Relaxed structures: Hf2AlSi2

In Hf2AlSi2, a fraction x of the Si atoms was replaced by Ge. Every composition used one cell of 10 atoms with 4 of these sites, and the atoms and the lattice relaxed.

Hf2AlSi2 (C2/m), relaxed in r2SCAN (our DFT code):
{"group": "C2/m", "cell": {"a": 6.767, "b": 7.752, "c": 3.839, "beta": 124.54}, "sites": [["Al", "2c", 0, 0, 0.5], ["Hf", "4g", 0, 0.2908, 0], ["Si", "4i", 0.2129, 0.5, 0.7126]]}

Hf2AlSi2 (C2/m), relaxed in PBEsol (our DFT code):
{"group": "C2/m", "cell": {"a": 6.758, "b": 7.7, "c": 3.825, "beta": 124.45}, "sites": [["Al", "2c", 0, 0, 0.5], ["Hf", "4g", 0, 0.2904, 0], ["Si", "4i", 0.2124, 0.5, 0.7121]]}

Hf2AlSi2 (C2/m), relaxed in SOGGA (VASP):
{"group": "C2/m", "cell": {"a": 6.732, "b": 7.694, "c": 3.825, "beta": 124.6}, "sites": [["Al", "2c", 0, 0, 0.5], ["Hf", "4g", 0, 0.2913, 0], ["Si", "4i", 0.2131, 0.5, 0.7128]]}

Hf2AlSi2 (C2/m), relaxed in r2SCAN+SOC (our DFT code):
{"group": "C2/m", "cell": {"a": 6.761, "b": 7.747, "c": 3.837, "beta": 124.52}, "sites": [["Al", "2c", 0, 0, 0.5], ["Hf", "4g", 0, 0.291, 0], ["Si", "4i", 0.2129, 0.5, 0.7128]]}

Hf2AlSi2 (C2/m), relaxed in HSE06 (our DFT code):
{"group": "C2/m", "cell": {"a": 6.792, "b": 7.758, "c": 3.835, "beta": 124.36}, "sites": [["Al", "2c", 0, 0, 0.5], ["Hf", "4g", 0, 0.29, 0], ["Si", "4i", 0.2124, 0.5, 0.712]]}

Hf4Al2Si3Ge (Cm), relaxed in PBEsol (our DFT code):
{"group": "Cm", "cell": {"a": 6.821, "b": 7.711, "c": 6.821, "beta": 111.83}, "sites": [["Al", "2a", 0.2505, 0.5, 0.7462], ["Al", "2a", 0.2543, 0, 0.2491], ["Ge", "2a", 0.3578, 0.5, 0.1437], ["Hf", "4b", 0.4981, 0.2096, 0.9979], ["Hf", "4b", 0.4999, 0.2886, 0.504], ["Si", "2a", 0.1425, 0.5, 0.3572], ["Si", "2a", 0.1441, 0, 0.8556], ["Si", "2a", 0.3548, 0, 0.6446]]}

Hf4Al2Si3Ge (Cm), relaxed in SOGGA (VASP):
{"group": "Cm", "cell": {"a": 6.792, "b": 7.704, "c": 6.792, "beta": 111.52}, "sites": [["Al", "2a", 0.2505, 0.5, 0.7463], ["Al", "2a", 0.254, 0, 0.2492], ["Ge", "2a", 0.3578, 0.5, 0.1433], ["Hf", "4b", 0, 0.2105, 0.5038], ["Hf", "4b", 0.4981, 0.2089, 0.998], ["Si", "2a", 0.1421, 0.5, 0.3575], ["Si", "2a", 0.1439, 0, 0.8559], ["Si", "2a", 0.3554, 0, 0.6443]]}

Hf4Al2Si3Ge (Cm), relaxed in r2SCAN+SOC (our DFT code):
{"group": "Cm", "cell": {"a": 6.829, "b": 7.759, "c": 6.834, "beta": 111.71}, "sites": [["Al", "2a", 0.2506, 0.5, 0.746], ["Al", "2a", 0.2545, 0, 0.249], ["Ge", "2a", 0.3579, 0.5, 0.1433], ["Hf", "4b", 0.0001, 0.2109, 0.5044], ["Hf", "4b", 0.4978, 0.2091, 0.9976], ["Si", "2a", 0.1423, 0.5, 0.3575], ["Si", "2a", 0.144, 0, 0.8558], ["Si", "2a", 0.3551, 0, 0.6443]]}

Hf2AlSiGe (Cm), relaxed in r2SCAN (our DFT code):
{"group": "Cm", "cell": {"a": 6.901, "b": 7.774, "c": 3.834, "beta": 123.72}, "sites": [["Al", "2a", 0.0108, 0, 0.5108], ["Ge", "2a", 0.2127, 0.5, 0.7131], ["Hf", "4b", 0.4954, 0.2108, 0.9954], ["Si", "2a", 0.2856, 0, 0.2853]]}

Hf2AlSiGe (Cm), relaxed in PBEsol (our DFT code):
{"group": "Cm", "cell": {"a": 6.885, "b": 7.721, "c": 3.82, "beta": 123.68}, "sites": [["Al", "2a", 0.0102, 0, 0.5101], ["Ge", "2a", 0.2121, 0.5, 0.7125], ["Hf", "4b", 0.4958, 0.2111, 0.9958], ["Si", "2a", 0.2861, 0, 0.2858]]}

Hf2AlSiGe (Cm), relaxed in SOGGA (VASP):
{"group": "Cm", "cell": {"a": 6.854, "b": 7.713, "c": 3.817, "beta": 123.83}, "sites": [["Al", "2a", 0.0096, 0, 0.5096], ["Ge", "2a", 0.2126, 0.5, 0.713], ["Hf", "4b", 0.496, 0.2105, 0.9961], ["Si", "2a", 0.2857, 0, 0.2853]]}

Hf2AlSiGe (Cm), relaxed in r2SCAN+SOC (our DFT code):
{"group": "Cm", "cell": {"a": 6.904, "b": 7.767, "c": 3.829, "beta": 123.69}, "sites": [["Al", "2a", 0.0107, 0, 0.5107], ["Ge", "2a", 0.2125, 0.5, 0.7129], ["Hf", "4b", 0.4954, 0.2109, 0.9954], ["Si", "2a", 0.2859, 0, 0.2856]]}

Hf2AlSiGe (Cm), relaxed in HSE06 (our DFT code):
{"group": "Cm", "cell": {"a": 6.92, "b": 7.782, "c": 3.835, "beta": 123.61}, "sites": [["Al", "2a", 0.0109, 0, 0.5109], ["Ge", "2a", 0.2124, 0.5, 0.7129], ["Hf", "4b", 0.4955, 0.2109, 0.9955], ["Si", "2a", 0.2857, 0, 0.2852]]}

Hf4Al2SiGe3 (Cm), relaxed in PBEsol (our DFT code):
{"group": "Cm", "cell": {"a": 6.953, "b": 7.73, "c": 6.948, "beta": 113.32}, "sites": [["Al", "2a", 0.2503, 0, 0.2453], ["Al", "2a", 0.2551, 0.5, 0.7492], ["Ge", "2a", 0.1409, 0.5, 0.3574], ["Ge", "2a", 0.3562, 0, 0.6439], ["Ge", "2a", 0.3576, 0.5, 0.1432], ["Hf", "4b", 0.4983, 0.2124, 0.9979], ["Hf", "4b", 0.4994, 0.2894, 0.5044], ["Si", "2a", 0.1444, 0, 0.8562]]}

Hf4Al2SiGe3 (Cm), relaxed in SOGGA (VASP):
{"group": "Cm", "cell": {"a": 6.916, "b": 7.722, "c": 6.912, "beta": 112.96}, "sites": [["Al", "2a", 0.2503, 0, 0.2455], ["Al", "2a", 0.2547, 0.5, 0.7494], ["Ge", "2a", 0.1409, 0.5, 0.3578], ["Ge", "2a", 0.3564, 0, 0.6437], ["Ge", "2a", 0.3578, 0.5, 0.1429], ["Hf", "4b", 0.4983, 0.2116, 0.998], ["Hf", "4b", 0.4996, 0.2901, 0.5042], ["Si", "2a", 0.144, 0, 0.8564]]}

Hf4Al2SiGe3 (Cm), relaxed in r2SCAN+SOC (our DFT code):
{"group": "Cm", "cell": {"a": 6.974, "b": 7.778, "c": 6.97, "beta": 113.36}, "sites": [["Al", "2a", 0.2503, 0, 0.245], ["Al", "2a", 0.2554, 0.5, 0.7492], ["Ge", "2a", 0.1405, 0.5, 0.3578], ["Ge", "2a", 0.3563, 0, 0.6436], ["Ge", "2a", 0.3578, 0.5, 0.1429], ["Hf", "4b", 0.4982, 0.2122, 0.9977], ["Hf", "4b", 0.4994, 0.2898, 0.5048], ["Si", "2a", 0.1444, 0, 0.8564]]}

Hf2AlGe2 (C2/m), relaxed in r2SCAN (our DFT code):
{"group": "C2/m", "cell": {"a": 7.049, "b": 7.788, "c": 3.826, "beta": 122.78}, "sites": [["Al", "2c", 0, 0, 0.5], ["Ge", "4i", 0.215, 0.5, 0.7153], ["Hf", "4g", 0, 0.2885, 0]]}

Hf2AlGe2 (C2/m), relaxed in PBEsol (our DFT code):
{"group": "C2/m", "cell": {"a": 7.022, "b": 7.736, "c": 3.812, "beta": 122.81}, "sites": [["Al", "2c", 0, 0, 0.5], ["Ge", "4i", 0.2142, 0.5, 0.7146], ["Hf", "4g", 0, 0.2881, 0]]}

Hf2AlGe2 (C2/m), relaxed in SOGGA (VASP):
{"group": "C2/m", "cell": {"a": 6.978, "b": 7.729, "c": 3.813, "beta": 123.05}, "sites": [["Al", "2c", 0, 0, 0.5], ["Ge", "4i", 0.2148, 0.5, 0.7152], ["Hf", "4g", 0, 0.2888, 0]]}

Hf2AlGe2 (C2/m), relaxed in r2SCAN+SOC (our DFT code):
{"group": "C2/m", "cell": {"a": 7.049, "b": 7.78, "c": 3.824, "beta": 122.78}, "sites": [["Al", "2c", 0, 0, 0.5], ["Ge", "4i", 0.2149, 0.5, 0.7152], ["Hf", "4g", 0, 0.2884, 0]]}

Hf2AlGe2 (C2/m), relaxed in HSE06 (our DFT code):
{"group": "C2/m", "cell": {"a": 7.08, "b": 7.789, "c": 3.822, "beta": 122.56}, "sites": [["Al", "2c", 0, 0, 0.5], ["Ge", "4i", 0.214, 0.5, 0.7142], ["Hf", "4g", 0, 0.2881, 0]]}
